Crystal record: Ag7AuZn8 (Pm-3m)

This crystal was built from AgZn (Pm-3m) by replacing 12.5% of the Ag by Au in an ordered pattern.

The geometry is from PBE (VASP, 450 eV cutoff) under symmetry constraints. Values from the machine-learned potential MACE-MPA-0 follow a separate relaxation.

Computing times, on virtual CPUs of a shared server
Method | k-points | One run
PBE (VASP) | 5×5×5 | 3.2 min on 1 CPU
MACE-MPA-0 | n/a | under 1 s on 1 CPU
One run is the wall time to compute the 16-atom cell from scratch, at fixed geometry with those k-points, plus any analysis of its bands, orbitals and charges, which differs between methods.

A machine-learned potential finds that this structure, once disturbed, distorts and gains at least 6 meV per atom. The density of states is a broadened average over interpolated bands, and can be 20% or more from the value at the Fermi level itself. The orbitals' densities at the program's own Fermi level add up to more than the PBE density of states. Two such values in three are over 10% too low, and some by half.

Cubic, Pm-3m (No. 221), with a = 6.368 Å
Zn 8g (0.249, 0.249, 0.249)
Au 1a (0, 0, 0)
Ag 3d (0, 0, 1/2), 3c (0, 1/2, 1/2), 1b (1/2, 1/2, 1/2)

Property | PBE | MACE-MPA-0
Formation energy (eV/atom) | −0.065 | −0.071
Volume per atom (Å³) | 16.14 | 16.08
Bulk modulus (GPa) | n/a | 90
Density of states within 0.4 eV of E_F (states/eV per atom) | 0.24 | n/a

It has no band gap in PBE.

At 0 K, MACE-MPA-0 finds no imaginary vibration at the zone centre.